Relaxed structures: Mg2SeBr2

In Mg2SeBr2, every Br atom was replaced by Cl or I. Each began in the structure of Mg2SeBr2, and the atoms and the lattice relaxed within its symmetry.

Mg2SeBr2 (P-3m1), relaxed in rev-vdW-DF2 (VASP):
{"group": "P-3m1", "cell": {"a": 3.853, "c": 9.416}, "sites": [["Br", "2d", "1/3", "2/3", 0.672], ["Mg", "2d", "1/3", "2/3", 0.1689], ["Se", "1a", 0, 0, 0]]}

Mg2SeBr2 (P-3m1), relaxed in r2SCAN+D4 (VASP):
{"group": "P-3m1", "cell": {"a": 3.837, "c": 9.47}, "sites": [["Br", "2d", "1/3", "2/3", 0.6762], ["Mg", "2d", "1/3", "2/3", 0.1668], ["Se", "1a", 0, 0, 0]]}

Mg2SeBr2 (P-3m1), relaxed in LDA (SIESTA):
{"group": "P-3m1", "cell": {"a": 3.808, "c": 9.207}, "sites": [["Br", "2d", "1/3", "2/3", 0.666], ["Mg", "2d", "1/3", "2/3", 0.1716], ["Se", "1a", 0, 0, 0]]}

Mg2SeI2 (P-3m1), relaxed in rev-vdW-DF2 (VASP):
{"group": "P-3m1", "cell": {"a": 4.024, "c": 10.079}, "sites": [["I", "2d", "1/3", "2/3", 0.6753], ["Mg", "2d", "1/3", "2/3", 0.1538], ["Se", "1a", 0, 0, 0]]}

Mg2SeI2 (P-3m1), relaxed in r2SCAN+D4 (VASP):
{"group": "P-3m1", "cell": {"a": 4.016, "c": 10.173}, "sites": [["I", "2d", "1/3", "2/3", 0.6804], ["Mg", "2d", "1/3", "2/3", 0.1515], ["Se", "1a", 0, 0, 0]]}

Mg2SeI2 (P-3m1), relaxed in LDA (SIESTA):
{"group": "P-3m1", "cell": {"a": 3.975, "c": 9.893}, "sites": [["I", "2d", "1/3", "2/3", 0.6711], ["Mg", "2d", "1/3", "2/3", 0.1557], ["Se", "1a", 0, 0, 0]]}

Mg2SeI2 (P-3m1), held on the lattice of Mg2SeBr2, relaxed in r2SCAN+D3(BJ) (VASP):
{"group": "P-3m1", "cell": {"a": 3.828, "c": 9.39}, "sites": [["I", "2d", "1/3", "2/3", 0.6603], ["Mg", "2d", "1/3", "2/3", 0.159], ["Se", "1a", 0, 0, 0]]}

Mg2SeI2 (P-3m1), held on the lattice of Mg2SeBr2, relaxed in rev-vdW-DF2 (VASP):
{"group": "P-3m1", "cell": {"a": 3.853, "c": 9.416}, "sites": [["I", "2d", "1/3", "2/3", 0.6587], ["Mg", "2d", "1/3", "2/3", 0.1598], ["Se", "1a", 0, 0, 0]]}

Mg2SeI2 (P-3m1), held on the lattice of Mg2SeBr2, relaxed in LDA (SIESTA):
{"group": "P-3m1", "cell": {"a": 3.808, "c": 9.21}, "sites": [["I", "2d", "1/3", "2/3", 0.6556], ["Mg", "2d", "1/3", "2/3", 0.1611], ["Se", "1a", 0, 0, 0]]}
